Relaxed structures: V3PtN

Films of V3PtN were cut with (100) or (110) faces. Each has the bulk's composition, and bare surfaces. Indices refer to the conventional cell of the ordered crystal (C2/m). The in-plane lattice was held at the bulk's, and all atoms relaxed.

The (110) surface of V3PtN (C2/m), 10.6 Å film, relaxed in r2SCAN:
40
Lattice="5.267 0.0035 0 -0.7753 8.4998 0 0 0 22.9862" pbc="T T F"
V 0.349 6.088 6.67
N 3.04 1.242 6.782
V 2.691 3.113 6.778
V 2.442 7.86 7.208
Pt 0.273 3.598 7.35
Pt 3.41 5.496 7.703
V 1.383 1.141 7.867
N 0.712 7.631 7.967
V 4.063 1.61 8.447
V 0.801 5.753 8.752
V 4.297 7.767 9.023
V 2.205 3.489 9.146
N 2.352 1.571 9.513
V 1.644 8.12 9.776
Pt 4.76 3.877 9.953
Pt 2.791 5.801 10.45
V 0.622 1.559 10.507
N -0.073 8.088 10.788
V 3.297 1.898 11.218
V 0.073 6.173 11.224
V 1.445 3.896 11.762
V 3.489 8.174 11.768
N 1.591 1.981 12.199
V 1.672 0.01 12.479
Pt 3.994 4.271 12.536
Pt 2.025 6.195 13.033
V -0.125 1.948 13.21
N 4.433 8.501 13.473
V 4.58 6.583 13.84
V 2.489 2.306 13.963
V 0.717 4.315 14.234
V 2.722 8.463 14.54
N 0.806 2.438 15.02
V 0.91 0.428 15.119
Pt 3.375 4.576 15.283
Pt 1.245 6.471 15.637
V 4.343 2.212 15.778
N 4.52 0.33 16.204
V 4.094 6.959 16.208
V 1.17 3.981 16.316

The (110) surface of V3PtN (C2/m), 10.6 Å film, relaxed in PBEsol:
40
Lattice="5.2261 -0.0001 0 -0.775 8.4408 0 0 0 22.9862" pbc="T T F"
V 0.334 6.107 6.68
N 3.026 1.255 6.775
V 2.692 3.105 6.781
V 2.439 7.822 7.217
Pt 0.269 3.577 7.356
Pt 3.398 5.433 7.774
V 1.385 1.134 7.86
N 0.712 7.587 7.984
V 4.019 1.607 8.461
V 0.815 5.72 8.742
V 4.26 7.708 9.037
V 2.163 3.469 9.173
N 2.333 1.562 9.511
V 1.614 8.063 9.771
Pt 4.714 3.851 9.947
V 0.629 1.543 10.513
Pt 2.765 5.767 10.47
N -0.079 8.031 10.787
V 3.263 1.892 11.21
V 0.086 6.134 11.221
V 1.413 3.863 11.765
V 3.463 8.106 11.776
N 1.579 1.966 12.199
V 1.646 0.014 12.473
Pt 3.961 4.23 12.516
Pt 2.012 6.146 13.04
V -0.114 1.935 13.215
N 4.393 8.436 13.475
V 4.563 6.528 13.813
V 2.466 2.289 13.95
V 0.685 4.277 14.244
V 2.707 8.39 14.525
N 0.788 2.41 15.002
V 0.89 0.422 15.126
Pt 3.328 4.564 15.213
Pt 1.231 6.42 15.63
V 4.287 2.175 15.77
N 4.475 0.301 16.211
V 4.034 6.893 16.205
V 1.166 3.89 16.306
